Cd3HgZn3Te7 (R3m)

Cd3HgZn3Te7 was derived from Cd3HgZn3S7 (R3m; itself made from CdS by substitution) by replacing S by Te.

How was it computed?
The geometry is from r2SCAN (500 eV cutoff) under symmetry constraints. Single-point runs followed with the hybrid HSE06. Values from PBEsol follow a separate relaxation.

Computing times, on virtual CPUs of a shared AMD EPYC server
Method | k-points | One run
r2SCAN | 6×6×6 | 2.8 min on 2 CPUs
PBEsol | 6×6×6 | 3.8 min on 1 CPU
HSE06 | 4×4×4 | 59 s on 8 CPUs
One run is the wall time to compute the 14-atom cell from scratch, at fixed geometry with those k-points, plus any analysis of its bands, orbitals and charges, which differs between methods.

Spin-orbit coupling is left out of the properties listed below, though the crystal holds Hg and Te.

Where are the atoms?
The crystal is trigonal (R3m). Its primitive cell in POSCAR format:
Cd3HgZn3Te7
1.0
-4.4967 0 0
2.2483 -3.8942 0
2.2483 1.2981 25.8799
Te Zn Cd Hg
7 3 3 1
Direct
0.9369 0.9685 0.9054
0.5038 0.2519 0.7556
0.0701 0.5351 0.6052
0.6366 0.8183 0.455
0.2146 0.1073 0.3219
0.7812 0.3906 0.1718
0.3589 0.6795 0.0384
0.0051 0.0025 0.0076
0.2828 0.1414 0.4242
0.4272 0.7136 0.1408
0.5764 0.2882 0.8646
0.7096 0.8548 0.5644
0.8541 0.427 0.2811
0.1427 0.5713 0.714

What does the calculation predict?
Property | r2SCAN | HSE06 | PBEsol
Band gap (eV) | 0.72 | 1.12 | 0.29
Formation energy (eV/atom) | −0.490 | n/a | −0.335
Volume per atom (Å³) | 32.37 | n/a | 31.48
Bulk modulus (GPa) | n/a | n/a | 44
Harmonic-mean electron mass (m_e) | 0.076 | n/a | n/a

In r2SCAN the gap is direct; the valence edge is mainly Te p. The hybrid DD-RSH-CAM+SOC in a DFT program has no result, as it needs a permittivity, and no sound one was reached.

What is known of its stability?
At 0 K, r2SCAN finds no imaginary vibration at the zone centre.